Relaxed structures: CuAlF4

Hydrostatic pressure was applied to CuAlF4. The atoms and the lattice relaxed at each pressure.

CuAlF4 (Cmmm), unstable to distortion according to a learned potential, relaxed in PBE+D3(BJ) (VASP):
{"group": "Cmmm", "cell": {"a": 6.831, "b": 7.45, "c": 2.86}, "sites": [["Al", "2c", 0, 0.5, 0.5], ["Cu", "2a", 0, 0, 0], ["F", "4h", 0.2392, 0, 0.5], ["F", "4i", 0, 0.3384, 0]]}

CuAlF4 (Cmmm), at 0.5 GPa, relaxed in PBE+D3(BJ) (VASP):
{"group": "Cmmm", "cell": {"a": 6.828, "b": 7.369, "c": 2.858}, "sites": [["Al", "2c", 0, 0.5, 0.5], ["Cu", "2a", 0, 0, 0], ["F", "4h", 0.2395, 0, 0.5], ["F", "4i", 0, 0.3367, 0]]}

CuAlF4 (Cmmm), at 1 GPa, relaxed in PBE+D3(BJ) (VASP):
{"group": "Cmmm", "cell": {"a": 6.824, "b": 7.302, "c": 2.855}, "sites": [["Al", "2c", 0, 0.5, 0.5], ["Cu", "2a", 0, 0, 0], ["F", "4h", 0.2398, 0, 0.5], ["F", "4i", 0, 0.3352, 0]]}

CuAlF4 (Cmmm), at 2 GPa, relaxed in PBE+D3(BJ) (VASP):
{"group": "Cmmm", "cell": {"a": 6.815, "b": 7.191, "c": 2.85}, "sites": [["Al", "2c", 0, 0.5, 0.5], ["Cu", "2a", 0, 0, 0], ["F", "4h", 0.2403, 0, 0.5], ["F", "4i", 0, 0.3327, 0]]}
